Relaxed structures: Cu10Sn3

In Cu10Sn3, one Sn atom in 6 was replaced by In, Pb or Bi. All runs used one cell of 26 atoms, in which the atoms and the lattice relaxed.

Cu10Sn3 (P63/m), relaxed in r2SCAN:
{"group": "P6_3/m", "cell": {"a": 7.273, "c": 7.865}, "sites": [["Cu", "2b", 0, 0, 0], ["Cu", "2c", "1/3", "2/3", 0.25], ["Cu", "4f", "1/3", "2/3", 0.577], ["Cu", "12i", 0.0279, 0.357, 0.0839], ["Sn", "6h", 0.0227, 0.3175, 0.75]]}

Cu10Sn3 (P63/m), relaxed in PBEsol:
{"group": "P6_3/m", "cell": {"a": 7.231, "c": 7.839}, "sites": [["Cu", "2b", 0, 0, 0], ["Cu", "2c", "1/3", "2/3", 0.25], ["Cu", "4f", "1/3", "2/3", 0.5775], ["Cu", "12i", 0.0287, 0.3583, 0.0834], ["Sn", "6h", 0.0235, 0.3151, 0.75]]}

In substituting for Sn in Cu10Sn3 (P63/m), 1 in 6, relaxed in r2SCAN:
26
Lattice="7.2555 0.0084 0 -3.6205 6.2747 0 0 0 7.8924" pbc="T T T"
Cu 4.758 0.172 0.513
Cu 1.396 2.074 0.514
Cu 4.728 4.041 0.516
Cu 0.001 4.176 0.461
In -0.977 1.981 1.826
Cu 3.634 2.096 1.826
Sn 2.393 4.434 1.826
Sn -1.403 6.134 1.826
Cu 4.758 0.172 3.139
Cu 1.396 2.074 3.138
Cu 4.728 4.041 3.136
Cu 0.001 4.176 3.191
Cu -0.004 0.009 3.77
Cu 3.637 2.097 4.386
Cu -1.088 2.237 4.459
Cu 2.241 4.22 4.46
Cu -1.137 6.103 4.46
Sn 5.033 0.155 5.772
Sn 1.248 1.862 5.772
Cu 0.008 4.192 5.772
Sn 4.622 4.285 5.772
Cu -1.088 2.237 7.086
Cu 2.241 4.22 7.085
Cu -1.137 6.103 7.085
Cu 3.637 2.097 7.159
Cu -0.004 0.009 7.775

In substituting for Sn in Cu10Sn3 (P63/m), 1 in 6, relaxed in PBEsol:
26
Lattice="7.2159 0.0076 0 -3.6014 6.2415 0 0 0 7.8638" pbc="T T T"
Cu 4.728 0.177 0.509
Cu 1.395 2.065 0.51
Cu 4.701 4.011 0.511
Cu 0.002 4.155 0.464
In -0.961 1.961 1.82
Cu 3.614 2.084 1.82
Sn 2.386 4.427 1.82
Sn -1.412 6.097 1.82
Cu 4.728 0.177 3.13
Cu 1.395 2.065 3.129
Cu 4.701 4.011 3.128
Cu 0.002 4.155 3.175
Cu -0.003 0.008 3.757
Cu 3.615 2.085 4.378
Cu -1.081 2.233 4.44
Cu 2.22 4.194 4.44
Cu -1.125 6.065 4.44
Sn 5.024 0.158 5.751
Sn 1.233 1.832 5.751
Cu 0.007 4.169 5.751
Sn 4.583 4.276 5.751
Cu 3.615 2.085 7.125
Cu -1.081 2.233 7.063
Cu 2.22 4.194 7.062
Cu -1.125 6.065 7.063
Cu -0.003 0.008 7.746

Pb substituting for Sn in Cu10Sn3 (P63/m), 1 in 6, relaxed in r2SCAN:
26
Lattice="7.3078 0.0184 0 -3.638 6.2997 0 0 0 7.9018" pbc="T T T"
Cu 0 4.202 0.435
Cu 4.768 0.147 0.499
Cu 1.466 2.069 0.491
Cu 4.733 4.092 0.513
Pb -0.951 1.935 1.828
Cu 3.653 2.1 1.828
Sn 2.396 4.436 1.828
Sn -1.41 6.143 1.828
Cu 4.733 4.092 3.144
Cu 4.768 0.147 3.157
Cu 1.466 2.069 3.165
Cu 0 4.202 3.221
Cu 7.305 0.019 3.914
Cu 3.685 2.118 4.411
Cu -1.102 2.28 4.498
Cu 2.255 4.236 4.466
Cu -1.132 6.147 4.469
Sn 5.076 0.167 5.779
Sn 1.258 1.89 5.779
Cu 0.015 4.235 5.779
Sn 4.661 4.329 5.779
Cu 3.685 2.118 7.147
Cu -1.102 2.28 7.06
Cu 2.255 4.236 7.092
Cu -1.132 6.147 7.09
Cu 7.305 0.019 7.644

Pb substituting for Sn in Cu10Sn3 (P63/m), 1 in 6, relaxed in PBEsol:
26
Lattice="7.2638 0.0196 0 -3.6149 6.2609 0 0 0 7.8766" pbc="T T T"
Cu 0.001 4.177 0.441
Cu 4.734 0.154 0.494
Cu 1.462 2.061 0.486
Cu 4.707 4.056 0.508
Pb -0.933 1.911 1.822
Cu 3.63 2.088 1.822
Sn 2.39 4.431 1.822
Sn -1.423 6.102 1.822
Cu 4.707 4.056 3.137
Cu 4.734 0.154 3.151
Cu 1.462 2.061 3.159
Cu 0.001 4.177 3.204
Cu 7.261 0.02 3.89
Cu 3.663 2.104 4.401
Cu 2.236 4.209 4.448
Cu -1.091 2.273 4.48
Cu -1.121 6.103 4.451
Sn 5.065 0.173 5.761
Sn 1.247 1.86 5.761
Cu 0.017 4.21 5.761
Sn 4.62 4.316 5.761
Cu -1.091 2.273 7.041
Cu 3.663 2.104 7.121
Cu 2.236 4.209 7.073
Cu -1.121 6.103 7.071
Cu 7.261 0.02 7.632

Bi substituting for Sn in Cu10Sn3 (P63/m), 1 in 6, relaxed in r2SCAN:
26
Lattice="7.3404 0.0374 0 -3.6378 6.3024 0 0 0 7.9131" pbc="T T T"
Cu 0.002 4.207 0.419
Cu 4.764 0.133 0.494
Cu 1.512 2.069 0.477
Cu 4.742 4.112 0.513
Bi -0.952 1.933 1.831
Cu 3.667 2.099 1.831
Sn 2.391 4.432 1.831
Sn -1.427 6.142 1.831
Cu 4.742 4.112 3.149
Cu 4.764 0.133 3.168
Cu 1.512 2.069 3.185
Cu 0.002 4.207 3.243
Cu -0.004 0.008 3.961
Cu 3.727 2.13 4.424
Cu -1.096 2.303 4.529
Cu 2.284 4.25 4.47
Cu -1.121 6.164 4.475
Sn 5.113 0.186 5.787
Sn 1.281 1.912 5.787
Cu 0.038 4.266 5.787
Sn 4.699 4.357 5.787
Cu -1.096 2.303 7.046
Cu 2.284 4.25 7.105
Cu -1.121 6.164 7.1
Cu 3.727 2.13 7.151
Cu -0.004 0.008 7.614

Bi substituting for Sn in Cu10Sn3 (P63/m), 1 in 6, relaxed in PBEsol:
26
Lattice="7.2934 0.0396 0 -3.6123 6.2633 0 0 0 7.8934" pbc="T T T"
Cu 0.005 4.182 0.424
Cu 4.727 0.142 0.488
Cu 1.505 2.063 0.471
Cu 4.717 4.075 0.508
Bi -0.934 1.909 1.826
Cu 3.64 2.088 1.826
Sn 2.387 4.432 1.826
Sn -1.442 6.101 1.826
Cu 4.717 4.075 3.145
Cu 4.727 0.142 3.165
Cu 1.505 2.063 3.182
Cu 0.005 4.182 3.229
Cu 7.288 0.046 3.927
Cu 3.705 2.116 4.415
Cu -1.083 2.296 4.514
Cu 2.265 4.223 4.457
Cu -1.11 6.119 4.461
Sn 5.103 0.192 5.773
Sn 1.271 1.882 5.773
Cu 0.042 4.242 5.773
Sn 4.656 4.346 5.773
Cu -1.083 2.296 7.032
Cu 3.705 2.116 7.131
Cu 2.265 4.223 7.09
Cu -1.11 6.119 7.085
Cu 7.288 0.046 7.619
